Relaxed structures: Nb3Au2

In Nb3Au2, one Nb atom in 15 (next to 5 Au and 9 Nb) was replaced by La or Lu. All runs used one cell of 25 atoms, in which the atoms and the lattice relaxed.

La substituting for Nb (next to 5 Au and 9 Nb) in Nb3Au2 (I4/mmm), 1 in 15, relaxed in r2SCAN:
{"group": "I4", "cell": {"a": 7.695, "c": 15.442}, "sites": [["Au", "2a", 0, 0, 0.2015], ["Au", "2a", 0, 0, 0.8076], ["Au", "8c", 0.1023, 0.318, 0.701], ["Au", "8c", 0.1115, 0.2991, 0.3009], ["La", "2a", 0, 0, 0.6064], ["Nb", "2a", 0, 0, 0.3916], ["Nb", "2a", 0, 0, 0.9997], ["Nb", "8c", 0.097, 0.2939, 0.0984], ["Nb", "8c", 0.0972, 0.3055, 0.9008], ["Nb", "8c", 0.1037, 0.3073, 0.4973]]}

La substituting for Nb (next to 5 Au and 9 Nb) in Nb3Au2 (I4/mmm), 1 in 15, relaxed in PBEsol:
{"group": "I4", "cell": {"a": 7.625, "c": 15.278}, "sites": [["Au", "2a", 0, 0, 0.2018], ["Au", "2a", 0, 0, 0.8057], ["Au", "8c", 0.1015, 0.3149, 0.7015], ["Au", "8c", 0.1096, 0.2994, 0.3006], ["La", "2a", 0, 0, 0.6034], ["Nb", "2a", 0, 0, 0.3924], ["Nb", "2a", 0, 0, 0.9993], ["Nb", "8c", 0.0966, 0.2944, 0.0988], ["Nb", "8c", 0.098, 0.3045, 0.9007], ["Nb", "8c", 0.1034, 0.3068, 0.4978]]}

La substituting for Nb (next to 5 Au and 9 Nb) in Nb3Au2 (I4/mmm), 1 in 15, relaxed in r2SCAN+SOC:
{"group": "I4", "cell": {"a": 7.692, "c": 15.396}, "sites": [["Au", "2a", 0, 0, 0.2017], ["Au", "2a", 0, 0, 0.8075], ["Au", "8c", 0.1022, 0.3176, 0.7012], ["Au", "8c", 0.1112, 0.2993, 0.3006], ["La", "2a", 0, 0, 0.606], ["Nb", "2a", 0, 0, 0.3907], ["Nb", "2a", 0, 0, 0.9999], ["Nb", "8c", 0.0971, 0.2941, 0.0994], ["Nb", "8c", 0.0974, 0.3053, 0.8999], ["Nb", "8c", 0.104, 0.3076, 0.4974]]}

La substituting for Nb (next to 5 Au and 9 Nb) in Nb3Au2 (I4/mmm), 1 in 15, relaxed in HSE06:
{"group": "I4", "cell": {"a": 7.66, "c": 15.463}, "sites": [["Au", "2a", 0, 0, 0.2016], ["Au", "2a", 0, 0, 0.8073], ["Au", "8c", 0.1029, 0.3183, 0.701], ["Au", "8c", 0.1112, 0.2995, 0.3009], ["La", "2a", 0, 0, 0.6071], ["Nb", "2a", 0, 0, 0.3917], ["Nb", "2a", 0, 0, 0.9999], ["Nb", "8c", 0.0966, 0.2942, 0.0978], ["Nb", "8c", 0.097, 0.3054, 0.9014], ["Nb", "8c", 0.104, 0.3079, 0.497]]}

Lu substituting for Nb (next to 5 Au and 9 Nb) in Nb3Au2 (I4/mmm), 1 in 15, relaxed in r2SCAN:
{"group": "I4", "cell": {"a": 7.643, "c": 15.397}, "sites": [["Au", "2a", 0, 0, 0.1995], ["Au", "2a", 0, 0, 0.8042], ["Au", "8c", 0.1011, 0.3102, 0.6996], ["Au", "8c", 0.1056, 0.2994, 0.3008], ["Lu", "2a", 0, 0, 0.6108], ["Nb", "2a", 0, 0, 0.3964], ["Nb", "2a", 0, 0, 0.9997], ["Nb", "8c", 0.1003, 0.3024, 0.8999], ["Nb", "8c", 0.1012, 0.2984, 0.0991], ["Nb", "8c", 0.1026, 0.3055, 0.498]]}

Lu substituting for Nb (next to 5 Au and 9 Nb) in Nb3Au2 (I4/mmm), 1 in 15, relaxed in PBEsol:
{"group": "I4", "cell": {"a": 7.578, "c": 15.259}, "sites": [["Au", "2a", 0, 0, 0.1999], ["Au", "2a", 0, 0, 0.8036], ["Au", "8c", 0.1009, 0.3097, 0.7], ["Au", "8c", 0.1054, 0.2992, 0.3005], ["Lu", "2a", 0, 0, 0.6097], ["Nb", "2a", 0, 0, 0.397], ["Nb", "2a", 0, 0, 0.9995], ["Nb", "8c", 0.1003, 0.3023, 0.8999], ["Nb", "8c", 0.1011, 0.2984, 0.099], ["Nb", "8c", 0.1023, 0.3053, 0.4981]]}

Lu substituting for Nb (next to 5 Au and 9 Nb) in Nb3Au2 (I4/mmm), 1 in 15, relaxed in r2SCAN+SOC:
{"group": "I4", "cell": {"a": 7.64, "c": 15.352}, "sites": [["Au", "2a", 0, 0, 0.1997], ["Au", "2a", 0, 0, 0.8042], ["Au", "8c", 0.101, 0.3099, 0.6998], ["Au", "8c", 0.1055, 0.2995, 0.3005], ["Lu", "2a", 0, 0, 0.611], ["Nb", "2a", 0, 0, 0.3957], ["Nb", "2a", 0, 0, 0.9998], ["Nb", "8c", 0.1005, 0.3024, 0.8991], ["Nb", "8c", 0.1014, 0.2985, 0.1], ["Nb", "8c", 0.1025, 0.3056, 0.498]]}

Lu substituting for Nb (next to 5 Au and 9 Nb) in Nb3Au2 (I4/mmm), 1 in 15, relaxed in HSE06:
{"group": "I4", "cell": {"a": 7.613, "c": 15.417}, "sites": [["Au", "2a", 0, 0, 0.1998], ["Au", "2a", 0, 0, 0.8045], ["Au", "8c", 0.1018, 0.3111, 0.6997], ["Au", "8c", 0.1059, 0.3, 0.3007], ["Lu", "2a", 0, 0, 0.6109], ["Nb", "2a", 0, 0, 0.3958], ["Nb", "2a", 0, 0, 0.9999], ["Nb", "8c", 0.1007, 0.3028, 0.9006], ["Nb", "8c", 0.1011, 0.2985, 0.0986], ["Nb", "8c", 0.103, 0.3063, 0.4977]]}

Lu substituting for Nb (next to 5 Au and 9 Nb) in Nb3Au2 (I4/mmm), 1 in 15, relaxed in HSEsol:
{"group": "I4", "cell": {"a": 7.557, "c": 15.267}, "sites": [["Au", "2a", 0, 0, 0.2001], ["Au", "2a", 0, 0, 0.804], ["Au", "8c", 0.1015, 0.3105, 0.7001], ["Au", "8c", 0.1057, 0.2999, 0.3003], ["Lu", "2a", 0, 0, 0.6106], ["Nb", "2a", 0, 0, 0.3956], ["Nb", "2a", 0, 0, 0.9999], ["Nb", "8c", 0.1007, 0.3026, 0.9001], ["Nb", "8c", 0.1011, 0.2986, 0.0991], ["Nb", "8c", 0.1028, 0.3059, 0.4978]]}
